Relaxed structures: BaAgAs

Films of BaAgAs with (11-20) faces were cut to different thicknesses. Each has the bulk's composition, and bare surfaces. The in-plane lattice was held at the bulk's, and all atoms relaxed.

BaAgAs (P63/mmc), relaxed in WC (SIESTA):
{"group": "P6_3/mmc", "cell": {"a": 4.603, "c": 8.843}, "sites": [["Ag", "2d", "1/3", "2/3", 0.75], ["As", "2c", "1/3", "2/3", 0.25], ["Ba", "2a", 0, 0, 0]]}

The (11-20) surface of BaAgAs (P63/mmc), 4.6 Å film, relaxed in r2SCAN (VASP):
12
Lattice="9.0028 0 0 0 8.0124 0 0 0 15.2832" pbc="T T F"
Ag 2.251 1.024 6.588
As 6.752 1.508 6.628
Ba 0 4.006 6.553
Ba 4.501 4.006 6.553
As 2.251 6.505 6.628
Ag 6.752 6.989 6.588
Ba 0 0 8.73
Ba 4.501 0 8.73
As 2.251 2.499 8.655
Ag 6.752 2.983 8.695
Ag 2.251 5.03 8.695
As 6.752 5.514 8.655

The (11-20) surface of BaAgAs (P63/mmc), 4.6 Å film, relaxed in PBEsol (VASP):
12
Lattice="8.8729 0 0 0 7.9086 0 0 0 15.2832" pbc="T T F"
Ag 2.218 1.038 6.606
As 6.655 1.47 6.614
Ba 0 3.954 6.562
Ba 4.436 3.954 6.562
As 2.218 6.439 6.614
Ag 6.655 6.871 6.606
Ba 0 0 8.721
Ba 4.436 0 8.721
As 2.218 2.484 8.669
Ag 6.655 2.916 8.677
Ag 2.218 4.992 8.677
As 6.655 5.424 8.669

The (11-20) surface of BaAgAs (P63/mmc), 4.6 Å film, relaxed in WC (SIESTA):
12
Lattice="8.8435 0 0 0 7.9726 0 0 0 15.2832" pbc="T T F"
Ag 2.211 1.068 6.555
As 6.633 1.484 6.607
Ba 0 3.986 6.589
Ba 4.422 3.986 6.589
As 2.211 6.489 6.607
Ag 6.633 6.905 6.555
Ba 0 0 8.695
Ba 4.422 0 8.695
As 2.211 2.502 8.676
Ag 6.633 2.918 8.729
Ag 2.211 5.054 8.729
As 6.633 5.47 8.676

The (11-20) surface of BaAgAs (P63/mmc), 6.8 Å film, relaxed in PBEsol (VASP):
18
Lattice="8.8729 0 0 0 7.9086 0 0 0 17.5664" pbc="T T F"
As 6.655 1.528 6.406
As 2.218 6.38 6.406
Ba 0 3.954 6.541
Ba 4.436 3.954 6.541
Ag 2.218 0.975 6.774
Ag 6.655 6.933 6.774
Ba 0 0 8.783
Ba 4.436 0 8.783
Ag 6.655 2.537 8.783
As 2.218 2.726 8.783
As 6.655 5.183 8.783
Ag 2.218 5.372 8.783
Ag 2.218 0.975 10.793
Ag 6.655 6.933 10.793
Ba 0 3.954 11.025
Ba 4.436 3.954 11.025
As 6.655 1.528 11.161
As 2.218 6.38 11.161

The (11-20) surface of BaAgAs (P63/mmc), 6.8 Å film, relaxed in WC (SIESTA):
18
Lattice="8.8435 0 0 0 7.9726 0 0 0 17.5664" pbc="T T F"
As 6.633 1.552 6.363
As 2.211 6.42 6.363
Ba 0 3.986 6.556
Ba 4.422 3.986 6.556
Ag 2.211 0.981 6.723
Ag 6.633 6.992 6.723
Ba 0 0 8.783
Ba 4.422 0 8.783
Ag 6.633 2.53 8.783
As 2.211 2.738 8.783
As 6.633 5.234 8.783
Ag 2.211 5.443 8.783
Ag 2.211 0.981 10.844
Ag 6.633 6.992 10.844
Ba 0 3.986 11.011
Ba 4.422 3.986 11.011
As 6.633 1.552 11.203
As 2.211 6.42 11.203

The (11-20) surface of BaAgAs (P63/mmc), 9.1 Å film, relaxed in r2SCAN (VASP):
24
Lattice="9.0028 0 0 0 8.0124 0 0 0 19.8496" pbc="T T F"
As 6.752 1.558 6.484
Ba 0 4.006 6.5
Ba 4.501 4.006 6.5
As 2.251 6.455 6.484
Ag 2.251 0.96 6.705
Ag 6.752 7.053 6.705
As 2.251 2.7 8.654
As 6.752 5.313 8.654
Ba 0 0 8.789
Ba 4.501 0 8.789
Ag 6.752 2.617 8.852
Ag 2.251 5.396 8.852
Ag 2.251 1.39 10.997
Ag 6.752 6.623 10.997
Ba 0 4.006 11.06
Ba 4.501 4.006 11.06
As 6.752 1.306 11.195
As 2.251 6.706 11.195
Ag 6.752 3.046 13.145
Ag 2.251 4.966 13.145
Ba 0 0 13.349
Ba 4.501 0 13.349
As 2.251 2.448 13.365
As 6.752 5.564 13.365

The (11-20) surface of BaAgAs (P63/mmc), 9.1 Å film, relaxed in PBEsol (VASP):
24
Lattice="8.8729 0 0 0 7.9086 0 0 0 19.8496" pbc="T T F"
As 6.655 1.528 6.517
Ba 0 3.954 6.542
Ba 4.436 3.954 6.542
As 2.218 6.381 6.517
Ag 2.218 0.97 6.741
Ag 6.655 6.939 6.741
As 2.218 2.676 8.683
As 6.655 5.233 8.683
Ba 0 0 8.806
Ba 4.436 0 8.806
Ag 6.655 2.587 8.86
Ag 2.218 5.322 8.86
Ag 2.218 1.367 10.989
Ba 0 3.954 11.044
Ba 4.436 3.954 11.044
Ag 6.655 6.541 10.989
As 6.655 1.278 11.167
As 2.218 6.63 11.167
Ag 6.655 2.984 13.109
Ag 2.218 4.924 13.109
Ba 0 0 13.308
Ba 4.436 0 13.308
As 2.218 2.427 13.333
As 6.655 5.482 13.333

The (11-20) surface of BaAgAs (P63/mmc), 9.1 Å film, relaxed in WC (SIESTA):
24
Lattice="8.8435 0 0 0 7.9726 0 0 0 19.8496" pbc="T T F"
As 6.633 1.546 6.477
Ba 0 3.986 6.546
Ba 4.422 3.986 6.546
As 2.211 6.427 6.477
Ag 2.211 0.985 6.674
Ag 6.633 6.987 6.674
As 2.211 2.694 8.665
As 6.633 5.279 8.665
Ba 0 0 8.788
Ba 4.422 0 8.788
Ag 6.633 2.598 8.854
Ag 2.211 5.375 8.854
Ag 2.211 1.388 10.995
Ag 6.633 6.584 10.995
Ba 0 3.986 11.062
Ba 4.422 3.986 11.062
As 6.633 1.293 11.185
As 2.211 6.68 11.185
Ag 6.633 3.001 13.176
Ag 2.211 4.972 13.176
Ba 0 0 13.303
Ba 4.422 0 13.303
As 2.211 2.44 13.373
As 6.633 5.532 13.373

The (11-20) surface of BaAgAs (P63/mmc), 11.4 Å film, relaxed in r2SCAN (VASP):
30
Lattice="9.0028 0 0 0 8.0124 0 0 0 22.1329" pbc="T T F"
As 6.752 1.555 6.4
As 2.251 6.457 6.4
Ba 0 4.006 6.478
Ba 4.501 4.006 6.478
Ag 2.251 0.959 6.716
Ag 6.752 7.054 6.716
As 2.251 2.706 8.703
As 6.752 5.306 8.703
Ba 0 0 8.765
Ba 4.501 0 8.765
Ag 6.752 2.624 8.764
Ag 2.251 5.389 8.764
Ag 2.251 1.321 11.066
As 6.752 1.354 11.066
Ba 0 4.006 11.066
Ba 4.501 4.006 11.066
As 2.251 6.659 11.066
Ag 6.752 6.692 11.066
Ba 0 0 13.368
Ba 4.501 0 13.368
Ag 6.752 2.624 13.369
As 2.251 2.706 13.43
As 6.752 5.306 13.43
Ag 2.251 5.389 13.369
Ag 2.251 0.959 15.417
Ag 6.752 7.054 15.417
As 6.752 1.555 15.733
Ba 0 4.006 15.655
Ba 4.501 4.006 15.655
As 2.251 6.457 15.733

The (11-20) surface of BaAgAs (P63/mmc), 11.4 Å film, relaxed in PBEsol (VASP):
30
Lattice="8.8729 0 0 0 7.9086 0 0 0 22.1329" pbc="T T F"
As 6.655 1.526 6.452
Ba 0 3.954 6.539
Ba 4.436 3.954 6.539
As 2.218 6.383 6.452
Ag 2.218 0.968 6.771
Ag 6.655 6.941 6.771
As 2.218 2.683 8.743
As 6.655 5.226 8.743
Ba 0 0 8.798
Ba 4.436 0 8.798
Ag 6.655 2.59 8.793
Ag 2.218 5.318 8.793
Ag 2.218 1.309 11.066
As 6.655 1.331 11.066
Ba 0 3.954 11.066
Ba 4.436 3.954 11.066
As 2.218 6.577 11.066
Ag 6.655 6.599 11.066
Ba 0 0 13.335
Ba 4.436 0 13.335
Ag 6.655 2.59 13.34
Ag 2.218 5.318 13.34
As 2.218 2.683 13.39
As 6.655 5.226 13.39
Ag 2.218 0.968 15.362
Ag 6.655 6.941 15.362
Ba 0 3.954 15.594
Ba 4.436 3.954 15.594
As 6.655 1.526 15.681
As 2.218 6.383 15.681

The (11-20) surface of BaAgAs (P63/mmc), 11.4 Å film, relaxed in WC (SIESTA):
30
Lattice="8.8435 0 0 0 7.9726 0 0 0 22.1329" pbc="T T F"
As 6.633 1.545 6.39
As 2.211 6.428 6.39
Ba 0 3.986 6.531
Ba 4.422 3.986 6.531
Ag 2.211 0.982 6.694
Ag 6.633 6.99 6.694
As 2.211 2.7 8.721
As 6.633 5.273 8.721
Ba 0 0 8.778
Ba 4.422 0 8.778
Ag 6.633 2.597 8.767
Ag 2.211 5.375 8.767
Ag 2.211 1.32 11.066
As 6.633 1.342 11.066
Ba 0 3.986 11.066
Ba 4.422 3.986 11.066
As 2.211 6.631 11.066
Ag 6.633 6.652 11.066
Ba 0 0 13.355
Ba 4.422 0 13.355
Ag 6.633 2.597 13.366
As 2.211 2.7 13.412
As 6.633 5.273 13.412
Ag 2.211 5.375 13.366
Ag 2.211 0.982 15.439
Ag 6.633 6.99 15.439
Ba 0 3.986 15.602
Ba 4.422 3.986 15.602
As 6.633 1.545 15.743
As 2.211 6.428 15.743
